Computed properties of Na3AgBr3I (Cm)

Na3AgBr3I was built from Ag4Br3I (I-42m) by replacing 75% of the Ag by Na in an ordered pattern.

The geometry is from r2SCAN (our DFT code, 500 eV cutoff) under symmetry constraints. Single-point runs followed with the hybrid HSE06 (VASP). Values from PBEsol (our DFT code) follow a separate relaxation.

Computing times, on virtual CPUs of a shared AMD EPYC server
Method | k-points | One run
r2SCAN (our DFT code) | 6×6×6 | 2.6 min on 1 CPU
PBEsol (our DFT code) | 6×6×6 | 95 s on 1 CPU
r2SCAN+D3(BJ)-ATM (our DFT code) | 6×6×6 | 1.7 min on 1 CPU
HSE06 (VASP) | 3×3×3 | not given
One run is the wall time to compute the 8-atom cell from scratch, at fixed geometry with those k-points, plus any analysis of its bands, orbitals and charges, which differs between methods.

Spin-orbit coupling is left out of the properties listed below, though the crystal holds I. The formation energy's elemental references include the Br2 molecule and the I2 molecule.

The crystal is monoclinic (Cm). Its primitive cell in POSCAR format:
Na3AgBr3I
1.0
-3.3673 3.2584 6.4203
3.2584 -3.3673 6.4203
3.4003 3.4003 -6.4733
Br Na Ag I
3 3 1 1
Direct
0.5112 0.5112 0.0115
0.2338 0.7521 0.4907
0.7521 0.2338 0.4907
0.133 0.6019 0.9995
0.4001 0.4001 0.5342
0.6019 0.133 0.9995
0.8735 0.8735 0.4942
0.9944 0.9944 0.9796

Band gap (eV): r2SCAN gives 3.42, HSE06 gives 4.11, PBEsol gives 2.83
Formation energy (eV/atom): r2SCAN gives −1.414, PBEsol gives −1.230
Volume per atom (Å³): r2SCAN gives 35.58, PBEsol gives 34.95
Mean static permittivity: r2SCAN gives 4.3, PBEsol gives 4.6
Bulk modulus (GPa): PBEsol gives 16
Harmonic-mean electron mass (m_e): r2SCAN gives 0.380, PBEsol gives 0.354

In r2SCAN the gap is nearly direct; the valence edge is mainly I p, Ag d and Br p; the conduction edge is mainly Na s and Ag s. Local-orbital LDA in the program CP2K has no result, as its cell changes shape by over a third as it relaxes.

At 0 K, r2SCAN finds no imaginary vibration at the zone centre.